Relaxed structures: MgZnHgO3

A uniaxial stress strained MgZnHgO3 along [001]. Positive strain is tensile. Indices refer to the conventional cell of the ordered crystal (P2/m). The atoms and the rest of the lattice relaxed, so that the only stress is the imposed one.

MgZnHgO3 (P2/m), relaxed in WC (Quantum ESPRESSO):
{"group": "P2/m", "cell": {"a": 5.399, "b": 3.124, "c": 8.67, "beta": 102.02}, "sites": [["Hg", "1a", 0, 0, 0], ["Hg", "1e", 0.5, 0.5, 0], ["Mg", "2m", 0.2162, 0, 0.641], ["O", "1f", 0, 0.5, 0.5], ["O", "1g", 0.5, 0, 0.5], ["O", "2m", 0.0754, 0, 0.2344], ["O", "2n", 0.4204, 0.5, 0.7658], ["Zn", "2n", 0.2852, 0.5, 0.3548]]}

MgZnHgO3 (P2/m), -2% uniaxial strain along [001], relaxed in r2SCAN (our DFT code) (doubtful: two programs disagree under PBEsol):
{"group": "P2/m", "cell": {"a": 5.392, "b": 3.129, "c": 8.497, "beta": 98.07}, "sites": [["Hg", "1a", 0, 0, 0], ["Hg", "1e", 0.5, 0.5, 0], ["Mg", "2m", 0.1997, 0, 0.6413], ["O", "1f", 0, 0.5, 0.5], ["O", "1g", 0.5, 0, 0.5], ["O", "2m", 0.1065, 0, 0.2333], ["O", "2n", 0.3886, 0.5, 0.7675], ["Zn", "2n", 0.3018, 0.5, 0.3553]]}

MgZnHgO3 (P2/m), -2% uniaxial strain along [001], relaxed in PBEsol (our DFT code) (doubtful: two programs disagree under PBEsol):
{"group": "P2/m", "cell": {"a": 5.386, "b": 3.13, "c": 8.477, "beta": 98.31}, "sites": [["Hg", "1a", 0, 0, 0], ["Hg", "1e", 0.5, 0.5, 0], ["Mg", "2m", 0.2015, 0, 0.6414], ["O", "1f", 0, 0.5, 0.5], ["O", "1g", 0.5, 0, 0.5], ["O", "2m", 0.105, 0, 0.2338], ["O", "2n", 0.3915, 0.5, 0.7672], ["Zn", "2n", 0.3004, 0.5, 0.3547]]}

MgZnHgO3 (P2/m), -1% uniaxial strain along [001], relaxed in r2SCAN (our DFT code) (doubtful: two programs disagree under PBEsol):
{"group": "P2/m", "cell": {"a": 5.394, "b": 3.125, "c": 8.58, "beta": 99.79}, "sites": [["Hg", "1a", 0, 0, 0], ["Hg", "1e", 0.5, 0.5, 0], ["Mg", "2m", 0.2066, 0, 0.641], ["O", "1f", 0, 0.5, 0.5], ["O", "1g", 0.5, 0, 0.5], ["O", "2m", 0.0928, 0, 0.2339], ["O", "2n", 0.4023, 0.5, 0.7665], ["Zn", "2n", 0.2948, 0.5, 0.3555]]}

MgZnHgO3 (P2/m), -1% uniaxial strain along [001], relaxed in PBEsol (our DFT code) (doubtful: two programs disagree under PBEsol):
{"group": "P2/m", "cell": {"a": 5.389, "b": 3.126, "c": 8.561, "beta": 100.0}, "sites": [["Hg", "1a", 0, 0, 0], ["Hg", "1e", 0.5, 0.5, 0], ["Mg", "2m", 0.2081, 0, 0.6411], ["O", "1f", 0, 0.5, 0.5], ["O", "1g", 0.5, 0, 0.5], ["O", "2m", 0.0916, 0, 0.2343], ["O", "2n", 0.4049, 0.5, 0.7663], ["Zn", "2n", 0.2935, 0.5, 0.3548]]}

MgZnHgO3 (P2/m), +1% uniaxial strain along [001], relaxed in r2SCAN (our DFT code) (doubtful: two programs disagree under PBEsol):
{"group": "P2/m", "cell": {"a": 5.399, "b": 3.118, "c": 8.757, "beta": 104.62}, "sites": [["Hg", "1a", 0, 0, 0], ["Hg", "1e", 0.5, 0.5, 0], ["Mg", "2m", 0.2268, 0, 0.6412], ["O", "1f", 0, 0.5, 0.5], ["O", "1g", 0.5, 0, 0.5], ["O", "2m", 0.0537, 0, 0.2328], ["O", "2n", 0.4409, 0.5, 0.7666], ["Zn", "2n", 0.274, 0.5, 0.3552]]}

MgZnHgO3 (P2/m), +1% uniaxial strain along [001], relaxed in PBEsol (our DFT code) (doubtful: two programs disagree under PBEsol):
{"group": "P2/m", "cell": {"a": 5.392, "b": 3.115, "c": 8.736, "beta": 104.11}, "sites": [["Hg", "1a", 0, 0, 0], ["Hg", "1e", 0.5, 0.5, 0], ["Mg", "2m", 0.2246, 0, 0.6413], ["O", "1f", 0, 0.5, 0.5], ["O", "1g", 0.5, 0, 0.5], ["O", "2m", 0.0593, 0, 0.2331], ["O", "2n", 0.4369, 0.5, 0.7667], ["Zn", "2n", 0.2765, 0.5, 0.3545]]}

MgZnHgO3 (P2/m), +2% uniaxial strain along [001], relaxed in r2SCAN (our DFT code) (doubtful: two programs disagree under PBEsol):
{"group": "P2/m", "cell": {"a": 5.396, "b": 3.111, "c": 8.849, "beta": 106.76}, "sites": [["Hg", "1a", 0, 0, 0], ["Hg", "1e", 0.5, 0.5, 0], ["Mg", "2m", 0.2353, 0, 0.6419], ["O", "1f", 0, 0.5, 0.5], ["O", "1g", 0.5, 0, 0.5], ["O", "2m", 0.0374, 0, 0.2305], ["O", "2n", 0.4571, 0.5, 0.7685], ["Zn", "2n", 0.2653, 0.5, 0.3546]]}

MgZnHgO3 (P2/m), +2% uniaxial strain along [001], relaxed in PBEsol (our DFT code) (doubtful: two programs disagree under PBEsol):
{"group": "P2/m", "cell": {"a": 5.39, "b": 3.108, "c": 8.827, "beta": 106.16}, "sites": [["Hg", "1a", 0, 0, 0], ["Hg", "1e", 0.5, 0.5, 0], ["Mg", "2m", 0.2326, 0, 0.6419], ["O", "1f", 0, 0.5, 0.5], ["O", "1g", 0.5, 0, 0.5], ["O", "2m", 0.0438, 0, 0.2312], ["O", "2n", 0.4522, 0.5, 0.7683], ["Zn", "2n", 0.2682, 0.5, 0.354]]}

MgZnHgO3 (P2/m), +2% uniaxial strain along [001], relaxed in WC (Quantum ESPRESSO):
{"group": "P2/m", "cell": {"a": 5.397, "b": 3.112, "c": 8.848, "beta": 106.16}, "sites": [["Hg", "1a", 0, 0, 0], ["Hg", "1e", 0.5, 0.5, 0], ["Mg", "2m", 0.2328, 0, 0.6419], ["O", "1f", 0, 0.5, 0.5], ["O", "1g", 0.5, 0, 0.5], ["O", "2m", 0.0434, 0, 0.2313], ["O", "2n", 0.4521, 0.5, 0.768], ["Zn", "2n", 0.268, 0.5, 0.354]]}

MgZnHgO3 (P2/m), +2% uniaxial strain along [001], other dimensions held, relaxed in r2SCAN (our DFT code) (doubtful: two programs disagree under PBEsol):
{"group": "P2/m", "cell": {"a": 5.403, "b": 3.122, "c": 8.84, "beta": 102.21}, "sites": [["Hg", "1a", 0, 0, 0], ["Hg", "1e", 0.5, 0.5, 0], ["Mg", "2m", 0.2173, 0, 0.6418], ["O", "1f", 0, 0.5, 0.5], ["O", "1g", 0.5, 0, 0.5], ["O", "2m", 0.0717, 0, 0.2316], ["O", "2n", 0.424, 0.5, 0.7683], ["Zn", "2n", 0.2836, 0.5, 0.3544]]}

MgZnHgO3 (P2/m), +2% uniaxial strain along [001], other dimensions held, relaxed in PBEsol (our DFT code) (doubtful: two programs disagree under PBEsol):
{"group": "P2/m", "cell": {"a": 5.396, "b": 3.12, "c": 8.821, "beta": 102.2}, "sites": [["Hg", "1a", 0, 0, 0], ["Hg", "1e", 0.5, 0.5, 0], ["Mg", "2m", 0.2176, 0, 0.6419], ["O", "1f", 0, 0.5, 0.5], ["O", "1g", 0.5, 0, 0.5], ["O", "2m", 0.0728, 0, 0.2317], ["O", "2n", 0.4243, 0.5, 0.7685], ["Zn", "2n", 0.2836, 0.5, 0.3537]]}
